TiCr3N2 (Imm2)

TiCr3N2 was built from TiMo3N2 (Imm2; itself made from Mo2N by substitution) by replacing Mo by Cr.

VASP relaxed the cell in r2SCAN, with PBE PAW potentials (N, Ti_sv, Cr), a 520 eV cutoff, Gaussian smearing of 0.1 eV. A copy was also relaxed with PBEsol (VASP) and the machine-learned potential PET-OMat-S.

Computing times, on virtual CPUs of a shared Intel Xeon server
Method | k-points | One run
r2SCAN (VASP) | 13×13×13 | 8.7 min on 2 CPUs
PBEsol (VASP) | 13×13×13 | 77 s on 6 CPUs
LAK (VASP) | 13×13×13 | 8.1 min on 2 CPUs
PET-OMat-S | n/a | under 1 s on 1 CPU
One run is the wall time to compute the 6-atom cell from scratch, at fixed geometry with those k-points, plus any analysis of its bands, orbitals and charges, which differs between methods.

The properties listed below are for a state with no moment on Cr. The density of states is a broadened average over interpolated bands, and can be 20% or more from the value at the Fermi level itself. A review of the runs doubts the density of states from PBEsol (VASP), as this method may have relaxed the cell to another structure than the given one.

Property | r2SCAN | PBEsol | PET-OMat-S
Formation energy (eV/atom) | −0.494 | −0.712 | −0.591
Volume per atom (Å³) | 9.93 | 9.98 | 10.52
Density of states at E_F (states/eV per atom) | 0.60 | 0.84 | n/a

It has no band gap in r2SCAN, and the states at the Fermi level are mainly Cr d.

At 0 K, PET-OMat-S finds it unstable, with imaginary vibration at the zone centre (down to 134i cm⁻¹).

The crystal is orthorhombic (Imm2). Its primitive cell in POSCAR format:
TiCr3N2
1.0
-1.9996 1.9806 3.7609
1.9996 -1.9806 3.7609
1.9996 1.9806 -3.7609
N Ti Cr
2 1 3
Direct
0.7571 0.2571 0.5
0.4874 0.4874 0
0.7571 0.7571 0
0.4974 0.9974 0.5
0.2249 0.2249 0
0.0261 0.5261 0.5